NaCrF4 (P21/c)

The starting structure is Materials Project mp-17523.

VASP relaxed the atoms and the lattice in PBE+U, with PBE PAW potentials (F, Na_pv, Cr_pv), a 520 eV cutoff, Gaussian smearing of 0.05 eV, U = 3.7 eV on Cr d and 3×4×3 k-points along the computed cell's own vectors. r2SCAN was run once at that geometry, with no U, from the same starting spins. Its potential for Cr has the 3p shell in the core. The spins are collinear and spin–orbit coupling is left out, so no moment has an orbital part. An atom's moment is the part within a sphere round it, so the atoms' moments needn't add up to the cell's. In a test, such moments on V to Ni lay typically 0.2 to 0.4 μB from measured ordered moments. In a test, a search of spin orders like the one below ended with antiparallel spins for three in four known antiferromagnets, and with parallel ones for seven in eight ferromagnets.

Computing times, on virtual CPUs of a shared Intel Xeon server
Method | k-points | Work | Runs | Total CPU time
PBE+U (VASP) | 3×4×3 | 1 cell of 24 atoms, relaxed | 7 | 3.6 h
r2SCAN (VASP) | 3×4×3 | 1 cell of 24 atoms, fixed geometry | 1 | 65 min
A total includes any relaxation, mostly from another method's geometry, and further runs for band edges, spin states, other properties or references, whose cells and meshes can differ.

The PBE+U formation energy is against the pure elements, each relaxed by the same method but with no U on Cr. It includes the fitted corrections of Wang et al. (2021) that the Materials Project uses: −0.462 eV for each F and −1.999 eV for each Cr. In a test on known compounds, such values lay typically 0.05 eV per atom from measured enthalpies, and over 0.18 in one case of ten. It doesn't show whether the crystal is stable against other compounds.

The crystal is monoclinic (P21/c). Its 24-atom cell in extended XYZ format, in Å:
24
Lattice="8.0268 0 -0.0591 0 5.4106 0 -1.4592 0 7.4103" pbc="T T T"
F 5.357 2.823 0.892
F 1.941 0.118 2.754
F 1.211 2.587 6.459
F 4.627 5.292 4.597
F 4.787 0.249 1.352
F 2.51 2.954 2.294
F 1.78 5.162 5.999
F 4.058 2.457 5.057
F 5.271 0.777 6.998
F 0.567 3.483 4.058
F 1.296 4.633 0.353
F 6.001 1.928 3.293
F 6.57 3.009 5.813
F -0.732 0.304 5.243
F -0.002 2.401 1.538
F 7.299 5.107 2.108
Na 3.797 4.217 6.542
Na 2.041 1.512 4.514
Na 2.771 1.194 0.809
Na 4.526 3.899 2.837
Cr 5.641 1.383 5.152
Cr 0.197 4.088 5.904
Cr 0.927 4.028 2.199
Cr 6.37 1.323 1.447

Spin moments in μB, in the same order of atoms:
PBE+U: 0.00 0.00 0.00 0.00 0.00 0.00 0.00 0.00 0.00 0.00 0.00 0.00 0.00 0.00 0.00 0.00 0.00 0.00 0.00 0.00 2.90 −2.90 2.90 −2.90
r2SCAN: −0.02 0.02 −0.02 0.02 −0.01 0.01 −0.01 0.01 0.00 0.00 0.00 0.00 0.00 0.00 0.00 0.00 0.00 0.00 0.00 0.00 2.85 −2.85 2.85 −2.85

Net spin moment of the 24-atom cell: PBE+U gives 0.00 μB, r2SCAN gives 0.00 μB
Formation energy: PBE+U gives −3.081 eV/atom
Volume: PBE+U gives 13.39 Å³ per atom

In PBE+U the state given has antiparallel spins that cancel, and a gap at the computed k-points. Its spins started with sizes of 4 μB on Cr. The crystal was first relaxed from a start with parallel spins, and two other patterns of signs were then tried at that geometry. The lower lay 3 meV per atom of Cr below the first state, so it was relaxed in its turn and is the one given. The first had parallel spins, with a net moment of 12.00 μB for this cell. So small a difference leaves the true order open. The relaxation kept the symmetry of the atoms and their starting spins. Any distortions of under 0.02 Å were then averaged out.